Relaxed structures: W2V2S5Te3

In W2V2S5Te3, a fraction x of the V atoms was replaced by Ti. Every composition used one cell of 12 atoms with 2 of these sites, and the atoms and the lattice relaxed.

W2TiVS5Te3 (Cm), relaxed in PBE+D3(BJ):
{"group": "Cm", "cell": {"a": 25.07, "b": 3.309, "c": 5.738, "beta": 97.56}, "sites": [["S", "2a", 0.0578, 0.5, 0.3661], ["S", "2a", 0.1827, 0.5, 0.4377], ["S", "2a", 0.3234, 0.5, 0.0753], ["S", "2a", 0.4364, 0, 0.6274], ["S", "2a", 0.4439, 0.5, 0.1418], ["Te", "2a", 0.0458, 0, 0.8534], ["Te", "2a", 0.1958, 0, 0.9415], ["Te", "2a", 0.3069, 0, 0.5566], ["Ti", "2a", 0.1206, 0, 0.5422], ["V", "2a", 0.3831, 0.5, 0.4282], ["W", "2a", 0.1201, 0.5, 0.0832], ["W", "2a", 0.3834, 0, 0.9465]]}

W2Ti2S5Te3 (Cm), relaxed in PBE+D3(BJ):
{"group": "Cm", "cell": {"a": 25.43, "b": 3.271, "c": 5.867, "beta": 97.96}, "sites": [["S", "2a", 0.0575, 0.5, 0.3681], ["S", "2a", 0.1814, 0.5, 0.4437], ["S", "2a", 0.3244, 0.5, 0.0648], ["S", "2a", 0.4392, 0, 0.6312], ["S", "2a", 0.4446, 0.5, 0.1288], ["Te", "2a", 0.0472, 0, 0.8575], ["Te", "2a", 0.1939, 0, 0.9474], ["Te", "2a", 0.3035, 0, 0.559], ["Ti", "2a", 0.1199, 0, 0.5426], ["Ti", "2a", 0.3849, 0.5, 0.4227], ["W", "2a", 0.1196, 0.5, 0.0959], ["W", "2a", 0.3839, 0, 0.9383]]}
